Relaxed structures: NiPdZn2As2

A uniaxial stress strained NiPdZn2As2 along [100]. Positive strain is tensile. Indices refer to the conventional cell of the ordered crystal (P-4m2). On the cubic axes of the simpler crystal in which Pd and Ni aren't told apart, [100] is of the type <110>. The atoms and the rest of the lattice relaxed, so that the only stress is the imposed one.

NiPdZn2As2 (P-4m2), relaxed in BEEF-vdW (VASP):
{"group": "P-4m2", "cell": {"a": 4.087, "c": 6.123}, "sites": [["As", "2g", 0, 0.5, 0.2759], ["Ni", "1c", 0.5, 0.5, 0.5], ["Pd", "1a", 0, 0, 0], ["Zn", "2g", 0, 0.5, 0.733]]}

NiPdZn2As2 (P-4m2), relaxed in WC (Quantum ESPRESSO):
{"group": "P-4m2", "cell": {"a": 4.001, "c": 5.984}, "sites": [["As", "2g", 0, 0.5, 0.2746], ["Ni", "1c", 0.5, 0.5, 0.5], ["Pd", "1a", 0, 0, 0], ["Zn", "2g", 0, 0.5, 0.7339]]}

NiPdZn2As2 (P-4m2), relaxed in HSE12s (our DFT code):
{"group": "P-4m2", "cell": {"a": 4.031, "c": 5.939}, "sites": [["As", "2g", 0, 0.5, 0.2769], ["Ni", "1c", 0.5, 0.5, 0.5], ["Pd", "1a", 0, 0, 0], ["Zn", "2g", 0, 0.5, 0.7326]]}

NiPdZn2As2 (P-4m2), relaxed in HSE06 (our DFT code):
{"group": "P-4m2", "cell": {"a": 4.034, "c": 5.948}, "sites": [["As", "2g", 0, 0.5, 0.2766], ["Ni", "1c", 0.5, 0.5, 0.5], ["Pd", "1a", 0, 0, 0], ["Zn", "2g", 0, 0.5, 0.7328]]}

NiPdZn2As2 (P-4m2), -1.5% uniaxial strain along [100], relaxed in r2SCAN (our DFT code):
{"group": "Pmm2", "cell": {"a": 3.945, "b": 4.02, "c": 6.065}, "sites": [["As", "1b", 0, 0.5, 0.2731], ["As", "1c", 0.5, 0, 0.7203], ["Ni", "1d", 0.5, 0.5, 0.4995], ["Pd", "1a", 0, 0, 0.9998], ["Zn", "1b", 0, 0.5, 0.7369], ["Zn", "1c", 0.5, 0, 0.2704]]}

NiPdZn2As2 (P-4m2), -1.5% uniaxial strain along [100], relaxed in PBEsol (our DFT code):
{"group": "Pmm2", "cell": {"a": 3.93, "b": 4.011, "c": 6.014}, "sites": [["As", "1b", 0, 0.5, 0.271], ["As", "1c", 0.5, 0, 0.7219], ["Ni", "1d", 0.5, 0.5, 0.4996], ["Pd", "1a", 0, 0, 0.9997], ["Zn", "1b", 0, 0.5, 0.7378], ["Zn", "1c", 0.5, 0, 0.2701]]}

NiPdZn2As2 (P-4m2), -1.5% uniaxial strain along [100], relaxed in BEEF-vdW (VASP):
{"group": "Pmm2", "cell": {"a": 4.025, "b": 4.104, "c": 6.173}, "sites": [["As", "1b", 0, 0.5, 0.2727], ["As", "1c", 0.5, 0, 0.7207], ["Ni", "1d", 0.5, 0.5, 0.4996], ["Pd", "1a", 0, 0, 0.9998], ["Zn", "1b", 0, 0.5, 0.7366], ["Zn", "1c", 0.5, 0, 0.2707]]}

NiPdZn2As2 (P-4m2), -1.5% uniaxial strain along [100], relaxed in HSE12s (our DFT code):
{"group": "Pmm2", "cell": {"a": 3.971, "b": 4.05, "c": 5.98}, "sites": [["As", "1b", 0, 0.5, 0.2738], ["As", "1c", 0.5, 0, 0.7206], ["Ni", "1d", 0.5, 0.5, 0.4997], ["Pd", "1a", 0, 0, 0.9991], ["Zn", "1b", 0, 0.5, 0.7359], ["Zn", "1c", 0.5, 0, 0.271]]}

NiPdZn2As2 (P-4m2), -1.5% uniaxial strain along [100], relaxed in HSE06 (our DFT code):
{"group": "Pmm2", "cell": {"a": 3.974, "b": 4.056, "c": 5.988}, "sites": [["As", "1b", 0, 0.5, 0.2734], ["As", "1c", 0.5, 0, 0.7207], ["Ni", "1d", 0.5, 0.5, 0.4998], ["Pd", "1a", 0, 0, 0.999], ["Zn", "1b", 0, 0.5, 0.7363], ["Zn", "1c", 0.5, 0, 0.2709]]}

NiPdZn2As2 (P-4m2), -0.75% uniaxial strain along [100], relaxed in r2SCAN (our DFT code):
{"group": "Pmm2", "cell": {"a": 3.975, "b": 4.012, "c": 6.041}, "sites": [["As", "1b", 0, 0.5, 0.2747], ["As", "1c", 0.5, 0, 0.7219], ["Ni", "1d", 0.5, 0.5, 0.4998], ["Pd", "1a", 0, 0, 0.9999], ["Zn", "1b", 0, 0.5, 0.7351], ["Zn", "1c", 0.5, 0, 0.2686]]}

NiPdZn2As2 (P-4m2), -0.75% uniaxial strain along [100], relaxed in PBEsol (our DFT code):
{"group": "Pmm2", "cell": {"a": 3.96, "b": 4.001, "c": 5.993}, "sites": [["As", "1b", 0, 0.5, 0.2726], ["As", "1c", 0.5, 0, 0.7236], ["Ni", "1d", 0.5, 0.5, 0.4998], ["Pd", "1a", 0, 0, 0.9999], ["Zn", "1b", 0, 0.5, 0.7359], ["Zn", "1c", 0.5, 0, 0.2682]]}

NiPdZn2As2 (P-4m2), -0.75% uniaxial strain along [100], relaxed in BEEF-vdW (VASP):
{"group": "Pmm2", "cell": {"a": 4.056, "b": 4.097, "c": 6.147}, "sites": [["As", "1b", 0, 0.5, 0.2742], ["As", "1c", 0.5, 0, 0.7223], ["Ni", "1d", 0.5, 0.5, 0.4998], ["Pd", "1a", 0, 0, 0.9999], ["Zn", "1b", 0, 0.5, 0.7349], ["Zn", "1c", 0.5, 0, 0.269]]}

NiPdZn2As2 (P-4m2), -0.75% uniaxial strain along [100], relaxed in HSE12s (our DFT code):
{"group": "Pmm2", "cell": {"a": 4.001, "b": 4.041, "c": 5.958}, "sites": [["As", "1b", 0, 0.5, 0.2755], ["As", "1c", 0.5, 0, 0.7218], ["Ni", "1d", 0.5, 0.5, 0.4998], ["Pd", "1a", 0, 0, 0.9995], ["Zn", "1b", 0, 0.5, 0.7342], ["Zn", "1c", 0.5, 0, 0.2692]]}

NiPdZn2As2 (P-4m2), -0.75% uniaxial strain along [100], relaxed in HSE06 (our DFT code):
{"group": "Pmm2", "cell": {"a": 4.004, "b": 4.044, "c": 5.968}, "sites": [["As", "1b", 0, 0.5, 0.2752], ["As", "1c", 0.5, 0, 0.722], ["Ni", "1d", 0.5, 0.5, 0.4999], ["Pd", "1a", 0, 0, 0.9995], ["Zn", "1b", 0, 0.5, 0.7344], ["Zn", "1c", 0.5, 0, 0.269]]}

NiPdZn2As2 (P-4m2), +0.75% uniaxial strain along [100], relaxed in r2SCAN (our DFT code):
{"group": "Pmm2", "cell": {"a": 3.992, "b": 4.035, "c": 5.996}, "sites": [["As", "1b", 0, 0.5, 0.2744], ["As", "1c", 0.5, 0, 0.722], ["Ni", "1d", 0.5, 0.5, 0.4997], ["Pd", "1a", 0, 0, 0.9998], ["Zn", "1b", 0, 0.5, 0.7354], ["Zn", "1c", 0.5, 0, 0.2686]]}

NiPdZn2As2 (P-4m2), +0.75% uniaxial strain along [100], relaxed in PBEsol (our DFT code):
{"group": "Pmm2", "cell": {"a": 3.978, "b": 4.02, "c": 5.95}, "sites": [["As", "1b", 0, 0.5, 0.2724], ["As", "1c", 0.5, 0, 0.7237], ["Ni", "1d", 0.5, 0.5, 0.4998], ["Pd", "1a", 0, 0, 0.9998], ["Zn", "1b", 0, 0.5, 0.7362], ["Zn", "1c", 0.5, 0, 0.2681]]}

NiPdZn2As2 (P-4m2), +0.75% uniaxial strain along [100], relaxed in BEEF-vdW (VASP):
{"group": "Pmm2", "cell": {"a": 4.078, "b": 4.117, "c": 6.1}, "sites": [["As", "1b", 0, 0.5, 0.2742], ["As", "1c", 0.5, 0, 0.7227], ["Ni", "1d", 0.5, 0.5, 0.4998], ["Pd", "1a", 0, 0, 0.9999], ["Zn", "1b", 0, 0.5, 0.7349], ["Zn", "1c", 0.5, 0, 0.2686]]}

NiPdZn2As2 (P-4m2), +0.75% uniaxial strain along [100], relaxed in HSE12s (our DFT code):
{"group": "Pmm2", "cell": {"a": 4.019, "b": 4.061, "c": 5.922}, "sites": [["As", "1b", 0, 0.5, 0.2753], ["As", "1c", 0.5, 0, 0.7219], ["Ni", "1d", 0.5, 0.5, 0.4998], ["Pd", "1a", 0, 0, 0.9995], ["Zn", "1b", 0, 0.5, 0.7346], ["Zn", "1c", 0.5, 0, 0.2689]]}

NiPdZn2As2 (P-4m2), +0.75% uniaxial strain along [100], relaxed in HSE06 (our DFT code):
{"group": "Pmm2", "cell": {"a": 4.024, "b": 4.065, "c": 5.931}, "sites": [["As", "1b", 0, 0.5, 0.275], ["As", "1c", 0.5, 0, 0.7222], ["Ni", "1d", 0.5, 0.5, 0.4999], ["Pd", "1a", 0, 0, 0.9995], ["Zn", "1b", 0, 0.5, 0.7347], ["Zn", "1c", 0.5, 0, 0.2687]]}

NiPdZn2As2 (P-4m2), +1.5% uniaxial strain along [100], relaxed in r2SCAN (our DFT code):
{"group": "Pmm2", "cell": {"a": 3.984, "b": 4.065, "c": 5.973}, "sites": [["As", "1b", 0, 0.5, 0.2727], ["As", "1c", 0.5, 0, 0.7209], ["Ni", "1d", 0.5, 0.5, 0.4995], ["Pd", "1a", 0, 0, 0.9996], ["Zn", "1b", 0, 0.5, 0.7374], ["Zn", "1c", 0.5, 0, 0.2699]]}

NiPdZn2As2 (P-4m2), +1.5% uniaxial strain along [100], relaxed in PBEsol (our DFT code):
{"group": "Pmm2", "cell": {"a": 3.969, "b": 4.05, "c": 5.928}, "sites": [["As", "1b", 0, 0.5, 0.2706], ["As", "1c", 0.5, 0, 0.7223], ["Ni", "1d", 0.5, 0.5, 0.4996], ["Pd", "1a", 0, 0, 0.9996], ["Zn", "1b", 0, 0.5, 0.7383], ["Zn", "1c", 0.5, 0, 0.2696]]}

NiPdZn2As2 (P-4m2), +1.5% uniaxial strain along [100], relaxed in BEEF-vdW (VASP):
{"group": "Pmm2", "cell": {"a": 4.071, "b": 4.148, "c": 6.076}, "sites": [["As", "1b", 0, 0.5, 0.2726], ["As", "1c", 0.5, 0, 0.7215], ["Ni", "1d", 0.5, 0.5, 0.4996], ["Pd", "1a", 0, 0, 0.9996], ["Zn", "1b", 0, 0.5, 0.7368], ["Zn", "1c", 0.5, 0, 0.2698]]}

NiPdZn2As2 (P-4m2), +1.5% uniaxial strain along [100], relaxed in WC (Quantum ESPRESSO):
{"group": "Pmm2", "cell": {"a": 3.983, "b": 4.06, "c": 5.939}, "sites": [["As", "1b", 0, 0.5, 0.2711], ["As", "1c", 0.5, 0, 0.7225], ["Ni", "1d", 0.5, 0.5, 0.4997], ["Pd", "1a", 0, 0, 0.9996], ["Zn", "1b", 0, 0.5, 0.738], ["Zn", "1c", 0.5, 0, 0.2692]]}

NiPdZn2As2 (P-4m2), +1.5% uniaxial strain along [100], relaxed in HSE12s (our DFT code):
{"group": "Pmm2", "cell": {"a": 4.008, "b": 4.091, "c": 5.908}, "sites": [["As", "1b", 0, 0.5, 0.2736], ["As", "1c", 0.5, 0, 0.7211], ["Ni", "1d", 0.5, 0.5, 0.4995], ["Pd", "1a", 0, 0, 0.9991], ["Zn", "1b", 0, 0.5, 0.7366], ["Zn", "1c", 0.5, 0, 0.2701]]}

NiPdZn2As2 (P-4m2), +1.5% uniaxial strain along [100], relaxed in HSE06 (our DFT code):
{"group": "Pmm2", "cell": {"a": 4.011, "b": 4.095, "c": 5.918}, "sites": [["As", "1b", 0, 0.5, 0.2731], ["As", "1c", 0.5, 0, 0.7212], ["Ni", "1d", 0.5, 0.5, 0.4997], ["Pd", "1a", 0, 0, 0.999], ["Zn", "1b", 0, 0.5, 0.7368], ["Zn", "1c", 0.5, 0, 0.2701]]}

NiPdZn2As2 (P-4m2), +1.5% uniaxial strain along [100], other dimensions held, relaxed in r2SCAN (our DFT code):
{"group": "Pmm2", "cell": {"a": 4.005, "b": 4.065, "c": 6.013}, "sites": [["As", "1b", 0, 0.5, 0.2739], ["As", "1c", 0.5, 0, 0.7212], ["Ni", "1d", 0.5, 0.5, 0.4996], ["Pd", "1a", 0, 0, 0.9997], ["Zn", "1b", 0, 0.5, 0.7362], ["Zn", "1c", 0.5, 0, 0.2693]]}

NiPdZn2As2 (P-4m2), +1.5% uniaxial strain along [100], other dimensions held, relaxed in PBEsol (our DFT code):
{"group": "Pmm2", "cell": {"a": 3.99, "b": 4.05, "c": 5.97}, "sites": [["As", "1b", 0, 0.5, 0.2718], ["As", "1c", 0.5, 0, 0.7229], ["Ni", "1d", 0.5, 0.5, 0.4997], ["Pd", "1a", 0, 0, 0.9997], ["Zn", "1b", 0, 0.5, 0.737], ["Zn", "1c", 0.5, 0, 0.2688]]}

NiPdZn2As2 (P-4m2), +1.5% uniaxial strain along [100], other dimensions held, relaxed in BEEF-vdW (VASP):
{"group": "Pmm2", "cell": {"a": 4.086, "b": 4.148, "c": 6.125}, "sites": [["As", "1b", 0, 0.5, 0.2736], ["As", "1c", 0.5, 0, 0.7215], ["Ni", "1d", 0.5, 0.5, 0.4996], ["Pd", "1a", 0, 0, 0.9997], ["Zn", "1b", 0, 0.5, 0.736], ["Zn", "1c", 0.5, 0, 0.2695]]}

NiPdZn2As2 (P-4m2), +1.5% uniaxial strain along [100], other dimensions held, relaxed in HSE12s (our DFT code):
{"group": "Pmm2", "cell": {"a": 4.031, "b": 4.091, "c": 5.938}, "sites": [["As", "1b", 0, 0.5, 0.2749], ["As", "1c", 0.5, 0, 0.7214], ["Ni", "1d", 0.5, 0.5, 0.4996], ["Pd", "1a", 0, 0, 0.9993], ["Zn", "1b", 0, 0.5, 0.7353], ["Zn", "1c", 0.5, 0, 0.2695]]}

NiPdZn2As2 (P-4m2), +1.5% uniaxial strain along [100], other dimensions held, relaxed in HSE06 (our DFT code):
{"group": "Pmm2", "cell": {"a": 4.034, "b": 4.095, "c": 5.948}, "sites": [["As", "1b", 0, 0.5, 0.2745], ["As", "1c", 0.5, 0, 0.7216], ["Ni", "1d", 0.5, 0.5, 0.4998], ["Pd", "1a", 0, 0, 0.9993], ["Zn", "1b", 0, 0.5, 0.7355], ["Zn", "1c", 0.5, 0, 0.2694]]}
